Computed properties of VSnSe4 (C2/m)

The starting structure is that of SnSe2 (P-3m1), with 1/2 of the Sn replaced by V in one ordered arrangement.

How was it computed?
PBE+D3(BJ): plane-wave DFT (VASP), gave the structure

Computing times, on virtual CPUs of a shared server
Method | k-points | One run
PBE+D3(BJ) (VASP) | 10×6×10 | 2.5 min on 8 CPUs
One run is the wall time to compute the 6-atom cell from scratch, at fixed geometry with those k-points, plus any analysis of its bands, orbitals and charges, which differs between methods.

The density of states is a broadened average over interpolated bands, and can be 20% or more from the value at the Fermi level itself. The spins were started parallel, and another order may lie lower.

Where are the atoms?
The crystal is monoclinic (C2/m). Its primitive cell in extended XYZ format, in Å:
6
Lattice="0 3.5617 0 -3.1319 0 5.8913 6.6212 -1.7809 -0.4617" pbc="T T T"
V 0 0 0
Se 3.054 1.781 2.981
Se 0.436 0 2.449
Se 4.838 0 -0.25
Se -1.348 1.781 5.68
Sn -1.566 1.781 2.946

What does the calculation predict?
Method | Formation energy (eV/atom) | Spin moment per atom (μB) | Volume per atom (Å³) | Density of states at E_F (states/eV per atom)
PBE+D3(BJ) | −0.442 | 0.13 | 22.30 | 0.59

It has no band gap in PBE+D3(BJ), and the states at the Fermi level are mainly V d and Se p.